Relaxed structures: HfRuRhIn

One point defect at a time was put into HfRuRhIn: Hf vacancy; Ru-on-Hf antisite; Rh-on-Hf antisite. The perfect cell has 32 atoms. Its lattice was held, and the atoms relaxed.

A neutral Hf vacancy in HfRuRhIn (F-43m), 32-atom cell, relaxed in r2SCAN:
{"group": "F-43m", "cell": {"a": 12.834}, "sites": [["Hf", "4b", 0, 0, 0.5], ["Hf", "24g", 0.0005, 0.25, 0.25], ["In", "4c", 0.25, 0.25, 0.25], ["In", "4d", 0.25, 0.25, 0.75], ["In", "24f", 0, 0, 0.2451], ["Rh", "16e", 0.1241, 0.1241, 0.3759], ["Rh", "16e", 0.1262, 0.1262, 0.8738], ["Ru", "16e", 0.1242, 0.1242, 0.6242], ["Ru", "16e", 0.1244, 0.1244, 0.1244]]}

A neutral Hf vacancy in HfRuRhIn (F-43m), 32-atom cell, relaxed in PBEsol:
{"group": "F-43m", "cell": {"a": 12.765}, "sites": [["Hf", "4b", 0, 0, 0.5], ["Hf", "24g", 0.0004, 0.25, 0.25], ["In", "4c", 0.25, 0.25, 0.25], ["In", "4d", 0.25, 0.25, 0.75], ["In", "24f", 0, 0, 0.2455], ["Rh", "16e", 0.1241, 0.1241, 0.3759], ["Rh", "16e", 0.1258, 0.1258, 0.8742], ["Ru", "16e", 0.1241, 0.1241, 0.1241], ["Ru", "16e", 0.1242, 0.1242, 0.6242]]}

A neutral Ru-on-Hf antisite in HfRuRhIn (F-43m), 32-atom cell, relaxed in r2SCAN:
{"group": "F-43m", "cell": {"a": 12.834}, "sites": [["Hf", "4b", 0, 0, 0.5], ["Hf", "24g", 0.0001, 0.25, 0.25], ["In", "4c", 0.25, 0.25, 0.25], ["In", "4d", 0.25, 0.25, 0.75], ["In", "24f", 0, 0, 0.2475], ["Rh", "16e", 0.125, 0.125, 0.375], ["Rh", "16e", 0.1257, 0.1257, 0.8743], ["Ru", "4a", 0, 0, 0], ["Ru", "16e", 0.1217, 0.1217, 0.1217], ["Ru", "16e", 0.1243, 0.1243, 0.6243]]}

A neutral Ru-on-Hf antisite in HfRuRhIn (F-43m), 32-atom cell, relaxed in PBEsol:
{"group": "F-43m", "cell": {"a": 12.765}, "sites": [["Hf", "4b", 0, 0, 0.5], ["Hf", "24g", 0, 0.25, 0.25], ["In", "4c", 0.25, 0.25, 0.25], ["In", "4d", 0.25, 0.25, 0.75], ["In", "24f", 0, 0, 0.248], ["Rh", "16e", 0.1251, 0.1251, 0.3749], ["Rh", "16e", 0.1256, 0.1256, 0.8744], ["Ru", "4a", 0, 0, 0], ["Ru", "16e", 0.1212, 0.1212, 0.1212], ["Ru", "16e", 0.1244, 0.1244, 0.6244]]}

A neutral Rh-on-Hf antisite in HfRuRhIn (F-43m), 32-atom cell, relaxed in r2SCAN:
{"group": "F-43m", "cell": {"a": 12.834}, "sites": [["Hf", "4b", 0, 0, 0.5], ["Hf", "24g", 0.0004, 0.25, 0.25], ["In", "4c", 0.25, 0.25, 0.25], ["In", "4d", 0.25, 0.25, 0.75], ["In", "24f", 0, 0, 0.2473], ["Rh", "4a", 0, 0, 0], ["Rh", "16e", 0.1248, 0.1248, 0.3752], ["Rh", "16e", 0.1254, 0.1254, 0.8746], ["Ru", "16e", 0.1223, 0.1223, 0.1223], ["Ru", "16e", 0.1244, 0.1244, 0.6244]]}

A neutral Rh-on-Hf antisite in HfRuRhIn (F-43m), 32-atom cell, relaxed in PBEsol:
{"group": "F-43m", "cell": {"a": 12.765}, "sites": [["Hf", "4b", 0, 0, 0.5], ["Hf", "24g", 0.0003, 0.25, 0.25], ["In", "4c", 0.25, 0.25, 0.25], ["In", "4d", 0.25, 0.25, 0.75], ["In", "24f", 0, 0, 0.2476], ["Rh", "4a", 0, 0, 0], ["Rh", "16e", 0.1249, 0.1249, 0.3751], ["Rh", "16e", 0.1252, 0.1252, 0.8748], ["Ru", "16e", 0.1221, 0.1221, 0.1221], ["Ru", "16e", 0.1245, 0.1245, 0.6245]]}
